Computed properties of Hg6PAs3 (R-3m)

This crystal was modelled from Cd6PAs3 (R-3m; itself made from Cd3As2 by substitution) by replacing Cd by Hg.

Method
We optimised the atoms and lattice with plane-wave PBEsol in GPAW, keeping the symmetry. For comparison we relaxed it with the machine-learned potential SevenNet-0, r2SCAN (our DFT code) and LDA (our DFT code).

Computing times, on virtual CPUs of a shared Intel Xeon (Granite Rapids) server
Method | k-points | One run
PBEsol (GPAW) | 5×5×5 | not given
LDA (our DFT code) | 5×5×5 | 19 s on 1 CPU
r2SCAN (our DFT code) | 5×5×5 | 2.7 min on 1 CPU
HSE03 (our DFT code) | 3×3×3 | 2.4 min on 2 CPUs
SevenNet-0 | n/a | 1.6 s on 1 CPU
One run is the wall time to compute the 10-atom cell from scratch, at fixed geometry with those k-points, plus any analysis of its bands, orbitals and charges, which differs between methods.

A machine-learned potential finds that this structure, once disturbed, distorts and gains at least 186 meV per atom. The density of states is a broadened average over interpolated bands, and can be 20% or more from the value at the Fermi level itself. The formation energy's elemental references include orthorhombic P.

Structure
The crystal is trigonal (R-3m). Its primitive cell in fractional coordinates:
a, b, c = 6.378, 6.378, 6.378 Å; α, β, γ = 86.4°, 86.4°, 86.4°
P 0.5 0.5 0.5
As 0 0 0.5
As 0 0.5 0
As 0.5 0 0
Hg 0.7557 0.7557 0.2798
Hg 0.2798 0.7557 0.7557
Hg 0.2443 0.2443 0.7202
Hg 0.7202 0.2443 0.2443
Hg 0.2443 0.7202 0.2443
Hg 0.7557 0.2798 0.7557

Properties
Formation energy (eV/atom): PBEsol gives 0.313, SevenNet-0 gives 0.316, r2SCAN gives 0.361, LDA gives 0.322
Volume per atom (Å³): PBEsol gives 25.80, SevenNet-0 gives 27.77, r2SCAN gives 26.39, LDA gives 24.69
Bulk modulus (GPa): SevenNet-0 gives 45
Density of states at E_F (states/eV per atom): PBEsol gives 0.47, r2SCAN gives 0.43, LDA gives 0.50

It has no band gap in PBEsol.

Stability
At 0 K, SevenNet-0 finds it unstable, with imaginary vibration at the zone centre (down to 109i cm⁻¹). In PBEsol it is unstable against its elements.